Relaxed structures: YCu

In YCu, a fraction x of the Cu atoms was replaced by In. Every composition used one cell of 8 atoms with 4 of these sites, and the atoms and the lattice relaxed.

YCu (Pm-3m), relaxed in rVV10 (our DFT code):
{"group": "Pm-3m", "cell": {"a": 3.485}, "sites": [["Cu", "1b", 0.5, 0.5, 0.5], ["Y", "1a", 0, 0, 0]]}

Y4InCu3 (Im-3m), relaxed in PBEsol (VASP):
{"group": "Im-3m", "cell": {"a": 7.041}, "sites": [["Cu", "6b", 0, 0, 0.5], ["In", "2a", 0, 0, 0], ["Y", "8c", 0.25, 0.25, 0.25]]}

Y4InCu3 (Im-3m), relaxed in LDA (CP2K):
{"group": "Im-3m", "cell": {"a": 6.949}, "sites": [["Cu", "6b", 0, 0, 0.5], ["In", "2a", 0, 0, 0], ["Y", "8c", 0.25, 0.25, 0.25]]}

Y2InCu (P4/mmm), relaxed in r2SCAN (our DFT code):
{"group": "P4/mmm", "cell": {"a": 5.12, "c": 3.682}, "sites": [["Cu", "1b", 0, 0, 0.5], ["In", "1d", 0.5, 0.5, 0.5], ["Y", "2f", 0, 0.5, 0]]}

Y2InCu (P4/mmm), relaxed in PBEsol (VASP):
{"group": "P4/mmm", "cell": {"a": 5.057, "c": 3.639}, "sites": [["Cu", "1b", 0, 0, 0.5], ["In", "1d", 0.5, 0.5, 0.5], ["Y", "2f", 0, 0.5, 0]]}

Y2InCu (P4/mmm), relaxed in rVV10 (our DFT code):
{"group": "P4/mmm", "cell": {"a": 5.145, "c": 3.698}, "sites": [["Cu", "1b", 0, 0, 0.5], ["In", "1d", 0.5, 0.5, 0.5], ["Y", "2f", 0, 0.5, 0]]}

Y2InCu (P4/mmm), relaxed in LDA (CP2K):
{"group": "P4/mmm", "cell": {"a": 4.994, "c": 3.594}, "sites": [["Cu", "1b", 0, 0, 0.5], ["In", "1d", 0.5, 0.5, 0.5], ["Y", "2f", 0, 0.5, 0]]}

Y4In3Cu (Im-3m), relaxed in PBEsol (VASP):
{"group": "Im-3m", "cell": {"a": 7.314}, "sites": [["Cu", "2a", 0, 0, 0], ["In", "6b", 0, 0, 0.5], ["Y", "8c", 0.25, 0.25, 0.25]]}

Y4In3Cu (Im-3m), relaxed in LDA (CP2K):
{"group": "Im-3m", "cell": {"a": 7.223}, "sites": [["Cu", "2a", 0, 0, 0], ["In", "6b", 0, 0, 0.5], ["Y", "8c", 0.25, 0.25, 0.25]]}

YIn (Pm-3m), relaxed in rVV10 (our DFT code):
{"group": "Pm-3m", "cell": {"a": 3.773}, "sites": [["In", "1b", 0.5, 0.5, 0.5], ["Y", "1a", 0, 0, 0]]}
